Orthorhombic Cs4Au2PBi from first principles

This crystal was derived from Cs4Ag2PAs (Amm2) by replacing Ag by Au, then replacing As by Bi.

How was it computed?
Structure relaxed by r2SCAN in our DFT code. Also run on that structure: the hybrid HSE06 (VASP). Relaxed separately: PBEsol (our DFT code) and the machine-learned potential PET-MAD-S 1.6.

Computing times, on virtual CPUs of a shared Intel Xeon server
Method | k-points | One run
r2SCAN (our DFT code) | 4×4×4 | 2.3 min on 1 CPU
PBEsol (our DFT code) | 4×4×4 | 1.7 min on 1 CPU
r2SCAN+D3(BJ)-ATM (our DFT code) | 4×4×4 | 80 s on 1 CPU
rMS-RPBEl (VASP) | 4×4×4 | not given
HISS (our DFT code) | 2×2×2 | 91 s on 1 CPU
HSE06 (VASP) | 2×2×2 | not given
PET-MAD-S 1.6 | n/a | under 1 s on 1 CPU
One run is the wall time to compute the 8-atom cell from scratch, at fixed geometry with those k-points, plus any analysis of its bands, orbitals and charges, which differs between methods.

Spin-orbit coupling is left out of the properties listed below, though the crystal holds Bi. The formation energy's elemental references include orthorhombic P.

Where are the atoms?
The crystal is orthorhombic, Amm2 (No. 38), with a = 7.154 Å, b = 11.475 Å, c = 7.793 Å. Its sites are P 2b (1/2, 0, 0.896); Bi 2a (0, 0, 0.423); Au 4c (0.279, 0, 0.670); Cs 4d (0, 0.3371, 0.468), 4e (1/2, 0.1719, 0.307).

What does the calculation predict?
Property | r2SCAN | HSE06 | PBEsol | PET-MAD-S 1.6
Band gap (eV) | 1.24 | 1.59 | 0.91 | n/a
Formation energy (eV/atom) | −0.567 | n/a | −0.444 | −0.570
Volume per atom (Å³) | 39.99 | n/a | 38.02 | 39.56
Bulk modulus (GPa) | n/a | n/a | 16 | 16
Harmonic-mean electron mass (m_e) | 0.501 | n/a | 0.471 | n/a
Harmonic-mean hole mass (m_e) | 1.07 | n/a | 0.87 | n/a

In r2SCAN the gap is indirect. Local-orbital optB88-vdW in the program CP2K disagrees on the harmonic-mean electron mass, giving 0.269 m_e. rMS-RPBEl in the program VASP disagrees on the harmonic-mean electron mass, giving 0.298 m_e.

What is known of its stability?
At 0 K, r2SCAN finds no imaginary vibration at the zone centre.